Triclinic C28H14Br2N4 from first principles

C28H14Br2N4 was derived from C28H14Cl2N4 (P-1) by replacing Cl by Br.

We optimised the atoms and lattice with plane-wave r2SCAN+D3(BJ) in our DFT code, keeping the symmetry. We then ran the hybrid HSE06+D3(BJ) (our DFT code) on the result.

Computing times, on virtual CPUs of a shared AMD EPYC server
Method | k-points | One run
r2SCAN+D3(BJ) (our DFT code) | 3×3×3 | 2.5 min on 1 CPU
r2SCAN+D3(BJ) (VASP) | 3×3×3 | not given
r2SCAN-L (VASP) | 3×3×3 | not given
HSE06+D3(BJ) (our DFT code) | 2×2×2 | 88 s on 2 CPUs
M06-SX (VASP) | 2×2×2 | not given
One run is the wall time to compute the 48-atom cell from scratch, at fixed geometry with those k-points, plus any analysis of its bands, orbitals and charges, which differs between methods.

The formation energy's elemental references include the Br2 molecule and diamond-cubic C.

data_C28H14Br2N4
_symmetry_space_group_name_H-M 'P-1'
_symmetry_Int_Tables_number 2
_cell_length_a 7.293
_cell_length_b 8.028
_cell_length_c 9.686
_cell_angle_alpha 68.18
_cell_angle_beta 79.57
_cell_angle_gamma 88.07
loop_
_atom_site_label
_atom_site_fract_x
_atom_site_fract_y
_atom_site_fract_z
H1 0.3437 0.8212 0.0051
H2 0.7646 0.4621 0.0052
H3 0.0548 0.2586 0.112
H4 0.8537 0.0379 0.3337
H5 0.7763 0.0871 0.5718
H6 0.2668 0.88 0.2382
H7 0.3835 0.1995 0.5287
C1 0.2583 0.7237 0.1034
C2 0.1979 0.5662 0.0971
C3 0.0864 0.4388 0.2244
C4 0.0184 0.2806 0.2172
C5 0.9072 0.1578 0.3412
C6 0.1364 0.8133 0.5234
C7 0.0691 0.6605 0.5093
C8 0.0426 0.4698 0.3622
C9 0.1106 0.6306 0.3682
C10 0.2148 0.756 0.2371
C11 0.4329 0.33 0.5183
C12 0.4092 0.378 0.6405
C13 0.5234 0.449 0.3717
C14 0.4877 0.2533 0.2573
N1 0.5461 0.4086 0.2493
N2 0.4415 0.1185 0.2512
Br1 0.2839 0.2205 0.8292

Property | r2SCAN+D3(BJ) | HSE06+D3(BJ)
Band gap (eV) | 0.11 | 0.27
Formation energy (eV/atom) | 0.038 | n/a
Volume per atom (Å³) | 10.78 | n/a

The r2SCAN+D3(BJ) gap is so narrow that the bands may be crossed or inverted. GLLB-SC in the program GPAW has no result, as it needs a gap in the underlying bands, and they have none.

At 0 K, rVV10 in our DFT code finds no imaginary vibration at the zone centre. In r2SCAN+D3(BJ) it is unstable against its elements.